Relaxed structures: Ti3Cu3O

In Ti3Cu3O, one O atom in 4 was replaced by C, Cl or Se. All runs used one cell of 28 atoms, in which the atoms and the lattice relaxed.

C substituting for O in Ti3Cu3O (Fd-3m), 1 in 4, relaxed in r2SCAN (VASP):
{"group": "R-3m", "cell": {"a": 7.905, "c": 19.44}, "sites": [["C", "3b", 0, 0, 0.5], ["Cu", "3a", 0, 0, 0], ["Cu", "6c", 0, 0, 0.2088], ["Cu", "9d", 0, 0.5, 0.5], ["Cu", "18h", 0.1098, 0.5549, 0.7632], ["O", "9e", 0, 0.5, 0], ["Ti", "18h", 0.0834, 0.5417, 0.3541], ["Ti", "18h", 0.0839, 0.542, 0.1047]]}

C substituting for O in Ti3Cu3O (Fd-3m), 1 in 4, relaxed in PBEsol (Quantum ESPRESSO):
{"group": "R-3m", "cell": {"a": 7.843, "c": 19.287}, "sites": [["C", "3b", 0, 0, 0.5], ["Cu", "3a", 0, 0, 0], ["Cu", "6c", 0, 0, 0.2093], ["Cu", "9d", 0, 0.5, 0.5], ["Cu", "18h", 0.1088, 0.5544, 0.7631], ["O", "9e", 0, 0.5, 0], ["Ti", "18h", 0.0836, 0.5418, 0.1047], ["Ti", "18h", 0.0839, 0.542, 0.3539]]}

Cl substituting for O in Ti3Cu3O (Fd-3m), 1 in 4, relaxed in r2SCAN (VASP):
{"group": "R-3m", "cell": {"a": 7.942, "c": 19.836}, "sites": [["Cl", "3b", 0, 0, 0.5], ["Cu", "3a", 0, 0, 0], ["Cu", "6c", 0, 0, 0.2101], ["Cu", "9d", 0, 0.5, 0.5], ["Cu", "18h", 0.11, 0.555, 0.7635], ["O", "9e", 0, 0.5, 0], ["Ti", "18h", 0.0549, 0.5275, 0.1019], ["Ti", "18h", 0.0831, 0.5416, 0.3516]]}

Cl substituting for O in Ti3Cu3O (Fd-3m), 1 in 4, relaxed in PBEsol (Quantum ESPRESSO):
{"group": "R-3m", "cell": {"a": 7.878, "c": 19.65}, "sites": [["Cl", "3b", 0, 0, 0.5], ["Cu", "3a", 0, 0, 0], ["Cu", "6c", 0, 0, 0.2106], ["Cu", "9d", 0, 0.5, 0.5], ["Cu", "18h", 0.1094, 0.5547, 0.7634], ["O", "9e", 0, 0.5, 0], ["Ti", "18h", 0.0552, 0.5276, 0.1021], ["Ti", "18h", 0.084, 0.542, 0.3513]]}

Se substituting for O in Ti3Cu3O (Fd-3m), 1 in 4, relaxed in r2SCAN (VASP):
{"group": "R-3m", "cell": {"a": 7.983, "c": 19.997}, "sites": [["Cu", "3a", 0, 0, 0], ["Cu", "6c", 0, 0, 0.2107], ["Cu", "9d", 0, 0.5, 0.5], ["Cu", "18h", 0.1108, 0.2217, 0.0969], ["O", "9e", 0, 0.5, 0], ["Se", "3b", 0, 0, 0.5], ["Ti", "18h", 0.0441, 0.5221, 0.1009], ["Ti", "18h", 0.0815, 0.5408, 0.3498]]}

Se substituting for O in Ti3Cu3O (Fd-3m), 1 in 4, relaxed in PBEsol (Quantum ESPRESSO):
{"group": "R-3m", "cell": {"a": 7.923, "c": 19.794}, "sites": [["Cu", "3a", 0, 0, 0], ["Cu", "6c", 0, 0, 0.2111], ["Cu", "9d", 0, 0.5, 0.5], ["Cu", "18h", 0.1108, 0.5554, 0.7635], ["O", "9e", 0, 0.5, 0], ["Se", "3b", 0, 0, 0.5], ["Ti", "18h", 0.0429, 0.5214, 0.1012], ["Ti", "18h", 0.0824, 0.5412, 0.3495]]}
